Relaxed structures: BiNbO4

In BiNbO4, every Bi atom was replaced by As, In or Sb. Each began in the structure of BiNbO4, and the atoms and the lattice relaxed within its symmetry.

InNbO4 (Cmmm), unstable to distortion according to a learned potential, relaxed in PBEsol (VASP):
{"group": "Cmmm", "cell": {"a": 6.763, "b": 6.979, "c": 3.135}, "sites": [["In", "2b", 0, 0.5, 0], ["Nb", "2d", 0, 0, 0.5], ["O", "4h", 0.2112, 0.5, 0.5], ["O", "4i", 0, 0.1812, 0]]}

SbNbO4 (Cmmm), unstable to distortion according to a learned potential, relaxed in PBEsol (VASP):
{"group": "Cmmm", "cell": {"a": 7.013, "b": 7.125, "c": 3.18}, "sites": [["Nb", "2d", 0, 0, 0.5], ["O", "4h", 0.2222, 0.5, 0.5], ["O", "4i", 0, 0.1803, 0], ["Sb", "2b", 0, 0.5, 0]]}

InNbO4 (Cmmm), held on the lattice of BiNbO4, relaxed in PBEsol (VASP):
{"group": "Cmmm", "cell": {"a": 7.18, "b": 7.27, "c": 3.221}, "sites": [["In", "2b", 0, 0.5, 0], ["Nb", "2d", 0, 0, 0.5], ["O", "4h", 0.2145, 0.5, 0.5], ["O", "4i", 0, 0.1736, 0]]}
